Relaxed structures: MoRuGe

The outermost plane of Ru on both faces of a (11-20) film of MoRuGe was replaced by Co, Pd or W. The film has 12 atoms in its cell. They relaxed, at the in-plane lattice that an earlier step gave it.

A (11-20) film of MoRuGe, about 8 Å thick (on the ordered crystal's own axes), relaxed in PBEsol:
12
Lattice="2.7897 0 0 0 7.2946 0 0 0 19.3159" pbc="T T F"
Ge 1.395 5.92 6.271
Ru 1.395 1.162 6.597
Mo 0 3.614 6.7
Mo 0 0.049 8.555
Ge 1.395 2.512 8.599
Ru 1.395 4.979 8.646
Ru 1.395 1.332 10.669
Ge 1.395 6.159 10.717
Mo 0 3.697 10.761
Mo 0 7.261 12.616
Ru 1.395 4.81 12.719
Ge 1.395 2.273 13.045

A (11-20) film of MoRuGe, about 8 Å thick (on the ordered crystal's own axes), relaxed in r2SCAN:
12
Lattice="2.7897 0 0 0 7.2946 0 0 0 19.3159" pbc="T T F"
Ge 1.395 5.91 6.235
Ru 1.395 1.151 6.574
Mo 0 3.622 6.683
Mo 0 0.056 8.547
Ge 1.395 2.51 8.586
Ru 1.395 4.988 8.641
Ru 1.395 1.34 10.675
Ge 1.395 6.157 10.73
Mo 0 3.703 10.769
Mo 0 7.269 12.633
Ru 1.395 4.799 12.742
Ge 1.395 2.263 13.081

A (11-20) film of MoRuGe, about 8 Å thick (on the ordered crystal's own axes), with Co for the outermost Ru, relaxed in PBEsol:
12
Lattice="2.7897 0 0 0 7.2946 0 0 0 19.7734" pbc="T T F"
Ge 1.395 5.992 6.601
Co 1.395 1.176 6.899
Mo 0 3.611 6.936
Mo 0 0.022 8.744
Ge 1.395 2.49 8.811
Ru 1.395 4.945 8.909
Ru 1.395 1.298 10.865
Mo 0 3.669 11.03
Ge 1.395 6.137 10.962
Mo 0 7.258 12.838
Co 1.395 4.824 12.874
Ge 1.395 2.344 13.172

A (11-20) film of MoRuGe, about 8 Å thick (on the ordered crystal's own axes), with Co for the outermost Ru, relaxed in r2SCAN:
12
Lattice="2.7897 0 0 0 7.2946 0 0 0 19.7734" pbc="T T F"
Ge 1.395 5.984 6.571
Co 1.395 1.167 6.871
Mo 0 3.616 6.917
Mo 0 0.027 8.728
Ge 1.395 2.49 8.797
Ru 1.395 4.952 8.907
Ru 1.395 1.305 10.866
Mo 0 3.674 11.045
Ge 1.395 6.137 10.976
Co 1.395 4.814 12.902
Mo 0 7.263 12.856
Ge 1.395 2.337 13.202

A (11-20) film of MoRuGe, about 8 Å thick (on the ordered crystal's own axes), with Pd for the outermost Ru, relaxed in PBEsol:
12
Lattice="2.7897 0 0 0 7.2946 0 0 0 19.7734" pbc="T T F"
Pd 1.395 1.224 6.645
Ge 1.395 5.987 6.592
Mo 0 3.711 6.911
Ge 1.395 2.452 8.768
Mo 0 7.243 8.776
Ru 1.395 4.915 8.923
Ru 1.395 1.268 10.85
Mo 0 3.595 10.997
Ge 1.395 6.1 11.005
Mo 0 0.064 12.862
Pd 1.395 4.871 13.129
Ge 1.395 2.339 13.181

A (11-20) film of MoRuGe, about 8 Å thick (on the ordered crystal's own axes), with Pd for the outermost Ru, relaxed in r2SCAN:
12
Lattice="2.7897 0 0 0 7.2946 0 0 0 19.7734" pbc="T T F"
Pd 1.395 1.217 6.602
Ge 1.395 5.979 6.563
Mo 0 3.71 6.895
Ge 1.395 2.453 8.754
Mo 0 7.247 8.758
Ru 1.395 4.924 8.921
Ru 1.395 1.277 10.852
Mo 0 3.6 11.016
Ge 1.395 6.1 11.019
Mo 0 0.063 12.879
Ge 1.395 2.332 13.21
Pd 1.395 4.864 13.171

A (11-20) film of MoRuGe, about 8 Å thick (on the ordered crystal's own axes), with W for the outermost Ru, relaxed in PBEsol:
12
Lattice="2.7897 0 0 0 7.2946 0 0 0 19.7734" pbc="T T F"
Ge 1.395 5.666 6.167
W 1.395 0.909 6.78
Mo 0 3.514 6.857
Ru 1.395 5.241 8.711
Ge 1.395 2.645 8.834
Mo 0 0.261 9.008
Mo 0 3.908 10.765
Ge 1.395 6.292 10.94
Ru 1.395 1.594 11.062
Mo 0 7.161 12.916
W 1.395 4.556 12.994
Ge 1.395 2.019 13.607

A (11-20) film of MoRuGe, about 8 Å thick (on the ordered crystal's own axes), with W for the outermost Ru, relaxed in r2SCAN:
12
Lattice="2.7897 0 0 0 7.2946 0 0 0 19.7734" pbc="T T F"
Ge 1.395 5.648 6.118
W 1.395 0.881 6.757
Mo 0 3.499 6.822
Ru 1.395 5.268 8.689
Ge 1.395 2.657 8.822
Mo 0 0.283 9.015
Mo 0 3.93 10.758
Ge 1.395 6.305 10.951
Ru 1.395 1.621 11.084
W 1.395 4.528 13.016
Mo 0 7.147 12.952
Ge 1.395 2.001 13.655
